Crystal record: Li4CuTeO6 (C2/c)

Li4CuTeO6 was derived from Ag4CuTeO6 (C2/c) by replacing Ag by Li.

Our DFT code relaxed the cell in r2SCAN, with our DFT code's soft PAW datasets, plane waves to 500 eV, Gaussian smearing of 0.1 eV. That geometry also served for the hybrid HSE06 (our DFT code).

Computing times, on virtual CPUs of a shared Intel Xeon server
Method | k-points | One run
r2SCAN (our DFT code) | 5×5×6 | 2.2 min on 4 CPUs
r2SCAN (VASP) | 5×5×6 | not given
r2SCAN+D4 (our DFT code) | 5×5×6 | 2.2 min on 2 CPUs
HSE03 (our DFT code) | 5×5×6 | 2.3 min on 12 CPUs
HSE06 (our DFT code) | 5×5×6 | 3.1 min on 12 CPUs
One run is the wall time to compute the 24-atom cell from scratch, at fixed geometry with those k-points, plus any analysis of its bands, orbitals and charges, which differs between methods.

Spin-orbit coupling is left out of the properties listed below, though the crystal holds Te. Bulk Li4CuTeO6 was computed with parallel spins. At its relaxed geometry under PBEsol, one antiparallel start ends within 15 meV per magnetic atom, so the true order is left open.

{"space_group": "C2/c (No. 15)", "abc_angstrom": [9.649, 8.666, 5.382], "angles": [90, 96.37, 90], "sites": [["O", "8f", 0.1027, 0.2462, 0.5831], ["O", "8f", 0.1215, 0.0879, 0.1563], ["O", "8f", 0.1248, 0.4029, 0.1448], ["Cu", "4e", 0, 0.086, 0.75], ["Li", "4c", 0.25, 0.25, 0], ["Li", "4e", 0, 0.5842, 0.25], ["Li", "8f", 0.2464, 0.5752, 0.0002], ["Te", "4e", 0, 0.2537, 0.25]]}

At 0 K, the machine-learned potential MACE-MPA-0 finds it unstable, with imaginary vibration at the zone centre (down to 58i cm⁻¹).

Band gap (eV): r2SCAN gives 1.23, HSE06 gives 3.87
Formation energy (eV/atom): r2SCAN gives −1.708
Spin moment per atom (μB): r2SCAN gives 0.08, HSE06 gives 0.08
Volume per atom (Å³): r2SCAN gives 9.32

In r2SCAN the valence edge is mainly Cu d and O p; the conduction edge is mainly Cu d and O p. PBEsol+DMFT in the program w2dynamics has no result, as its Monte Carlo chains kept copper's hole in too low an orbital.

A sample of this composition has been made, with a cell that fits C2/m (Balodhi et al., 2024).